Relaxed structures: Na3SbS4

In Na3SbS4, every Na atom was replaced by Li or Cu. Each began in the structure of Na3SbS4, and the atoms and the lattice relaxed within its symmetry.

Na3SbS4 (I-43m), relaxed in rSCAN (GPAW):
{"group": "I-43m", "cell": {"a": 7.169}, "sites": [["Na", "6b", 0, 0, 0.5], ["S", "8c", 0.1885, 0.1885, 0.8115], ["Sb", "2a", 0, 0, 0]]}

Na3SbS4 (I-43m), relaxed in AM05 (SIESTA):
{"group": "I-43m", "cell": {"a": 7.202}, "sites": [["Na", "6b", 0, 0, 0.5], ["S", "8c", 0.1911, 0.1911, 0.8089], ["Sb", "2a", 0, 0, 0]]}

Li3SbS4 (I-43m), unstable to distortion according to a learned potential, relaxed in rSCAN (GPAW):
{"group": "I-43m", "cell": {"a": 6.855}, "sites": [["Li", "6b", 0, 0, 0.5], ["S", "8c", 0.1959, 0.1959, 0.8041], ["Sb", "2a", 0, 0, 0]]}

Li3SbS4 (I-43m), unstable to distortion according to a learned potential, relaxed in AM05 (SIESTA):
{"group": "I-43m", "cell": {"a": 6.821}, "sites": [["Li", "6b", 0, 0, 0.5], ["S", "8c", 0.2006, 0.2006, 0.7994], ["Sb", "2a", 0, 0, 0]]}

Cu3SbS4 (I-43m), unstable to distortion according to a learned potential, relaxed in rSCAN (GPAW):
{"group": "I-43m", "cell": {"a": 6.596}, "sites": [["Cu", "6b", 0, 0, 0.5], ["S", "8c", 0.2031, 0.2031, 0.7969], ["Sb", "2a", 0, 0, 0]]}

Cu3SbS4 (I-43m), unstable to distortion according to a learned potential, relaxed in AM05 (SIESTA):
{"group": "I-43m", "cell": {"a": 6.451}, "sites": [["Cu", "6b", 0, 0, 0.5], ["S", "8c", 0.2143, 0.2143, 0.7857], ["Sb", "2a", 0, 0, 0]]}

Cu3SbS4 (I-43m), held on the lattice of Na3SbS4, relaxed in rSCAN (GPAW):
{"group": "I-43m", "cell": {"a": 7.169}, "sites": [["Cu", "6b", 0, 0, 0.5], ["S", "8c", 0.1892, 0.1892, 0.8108], ["Sb", "2a", 0, 0, 0]]}

Cu3SbS4 (I-43m), held on the lattice of Na3SbS4, relaxed in AM05 (SIESTA):
{"group": "I-43m", "cell": {"a": 7.201}, "sites": [["Cu", "6b", 0, 0, 0.5], ["S", "8c", 0.1923, 0.1923, 0.8077], ["Sb", "2a", 0, 0, 0]]}
